Relaxed structures: CuZr2

Biaxial strain was applied to CuZr2 in the (010) plane. Positive strain is tensile. The atoms and the rest of the lattice relaxed, so that the only stress is the imposed one.

CuZr2 (C2/m), relaxed in PBEsol:
{"group": "C2/m", "cell": {"a": 10.47, "b": 3.205, "c": 8.092, "beta": 123.83}, "sites": [["Cu", "4i", 0.1346, 0.5, 0.1504], ["Zr", "4i", 0.0758, 0, 0.8403], ["Zr", "4i", 0.1585, 0.5, 0.5575]]}

CuZr2 (C2/m), -1.2% biaxial strain in the (010) plane, relaxed in PBEsol:
{"group": "C2/m", "cell": {"a": 10.345, "b": 3.251, "c": 7.994, "beta": 123.82}, "sites": [["Cu", "4i", 0.1351, 0.5, 0.1508], ["Zr", "4i", 0.0756, 0, 0.8405], ["Zr", "4i", 0.159, 0.5, 0.5584]]}

CuZr2 (C2/m), -2.4% biaxial strain in the (010) plane, relaxed in PBEsol:
{"group": "C2/m", "cell": {"a": 10.219, "b": 3.301, "c": 7.897, "beta": 123.82}, "sites": [["Cu", "4i", 0.1357, 0.5, 0.1512], ["Zr", "4i", 0.0753, 0, 0.8408], ["Zr", "4i", 0.1595, 0.5, 0.5591]]}

CuZr2 (C2/m), -3.6% biaxial strain in the (010) plane, relaxed in PBEsol:
{"group": "C2/m", "cell": {"a": 10.093, "b": 3.359, "c": 7.8, "beta": 123.82}, "sites": [["Cu", "4i", 0.1365, 0.5, 0.1518], ["Zr", "4i", 0.0748, 0, 0.8411], ["Zr", "4i", 0.1599, 0.5, 0.5597]]}

CuZr2 (C2/m), -3.6% biaxial strain in the (010) plane, other dimensions held, relaxed in PBEsol:
{"group": "C2/m", "cell": {"a": 10.093, "b": 3.205, "c": 7.8, "beta": 123.82}, "sites": [["Cu", "4i", 0.1356, 0.5, 0.1518], ["Zr", "4i", 0.0775, 0, 0.8413], ["Zr", "4i", 0.1581, 0.5, 0.5566]]}
